Na3AgMnO3 (Cc)

The starting structure is that of Na4SnO3 (Cc), with Sn replaced by Mn, and the Na on one of its sites replaced by Ag.

Method
VASP relaxed the atoms and the lattice in PBE+U, with PBE PAW potentials (O, Na_pv, Mn_pv, Ag), a 520 eV cutoff, Gaussian smearing of 0.05 eV, U = 3.9 eV on Mn d and 4×4×4 k-points along the computed cell's own vectors. r2SCAN was run once at that geometry, with no U, from the same starting spins. The spins are collinear and spin–orbit coupling is left out, so no moment has an orbital part. An atom's moment is the part within a sphere round it, so the atoms' moments needn't add up to the cell's. In a test, such moments on V to Ni lay typically 0.2 to 0.4 μB from measured ordered moments. In a test, a search of spin orders like the one below ended with antiparallel spins for three in four known antiferromagnets, and with parallel ones for seven in eight ferromagnets.

Computing times, on virtual CPUs of a shared Intel Xeon server
Method | k-points | Work | Runs | Total CPU time
PBE+U (VASP) | 4×4×4 | 1 cell of 16 atoms, relaxed | 7 | 1.9 h
r2SCAN (VASP) | 4×4×4 | 1 cell of 16 atoms, fixed geometry | 1 | 61 min
A total includes any relaxation, mostly from another method's geometry, and further runs for band edges, spin states, other properties or references, whose cells and meshes can differ.

The PBE+U formation energy is against the pure elements, each relaxed by the same method but with no U on Mn. It includes the fitted corrections of Wang et al. (2021) that the Materials Project uses: −0.687 eV for each O and −1.668 eV for each Mn. In a test on known compounds, such values lay typically 0.05 eV per atom from measured enthalpies, and over 0.18 in one case of ten. It doesn't show whether the crystal is stable against other compounds.

Structure
The crystal is monoclinic (Cc). Its 16-atom cell in JSON:
{"lattice_angstrom": [[2.8452, -8.629, 0.1148], [2.8452, 8.629, 0.1148], [-1.7536, 0.0, 5.442]], "species": ["O", "O", "O", "O", "O", "O", "Na", "Na", "Na", "Na", "Na", "Na", "Mn", "Mn", "Ag", "Ag"], "fractional": [[0.6055, 0.9746, 0.9757], [0.9746, 0.6055, 0.4757], [0.6857, 0.819, 0.498], [0.819, 0.6857, 0.998], [0.173, 0.3072, 0.9694], [0.3072, 0.173, 0.4694], [0.5185, 0.4655, 0.2331], [0.956, 0.0398, 0.2373], [0.673, 0.3797, 0.7063], [0.3797, 0.673, 0.2063], [0.0398, 0.956, 0.7373], [0.4655, 0.5185, 0.7331], [0.8473, 0.0995, 0.7562], [0.0995, 0.8473, 0.2562], [0.7839, 0.2837, 0.2315], [0.2837, 0.7839, 0.7315]]}

Spin moments in μB, in the same order of atoms:
PBE+U: 0.00 0.00 0.02 −0.02 0.03 −0.03 0.00 0.00 0.00 0.00 0.00 0.00 4.44 −4.44 0.00 0.00
r2SCAN: 0.02 −0.02 0.06 −0.06 0.07 −0.07 0.00 0.00 0.00 0.00 0.00 0.00 4.26 −4.26 0.00 0.00

Results
Net spin moment of the 16-atom cell: PBE+U gives 0.00 μB, r2SCAN gives 0.00 μB
Formation energy: PBE+U gives −1.372 eV/atom
Volume: PBE+U gives 16.92 Å³ per atom

In PBE+U the state given has antiparallel spins that cancel, and a gap at the computed k-points. Its spins started with sizes of 5 μB on Mn. The crystal was first relaxed from a start with parallel spins, and one other pattern of signs was then tried at that geometry. That lay 12 meV per atom of Mn below the first state, so it was relaxed in its turn and is the one given. The first had parallel spins, with a net moment of 10.00 μB for this cell. An order that wasn't tried may lie lower. The relaxation kept the symmetry of the atoms and their starting spins. Any distortions of under 0.02 Å were then averaged out.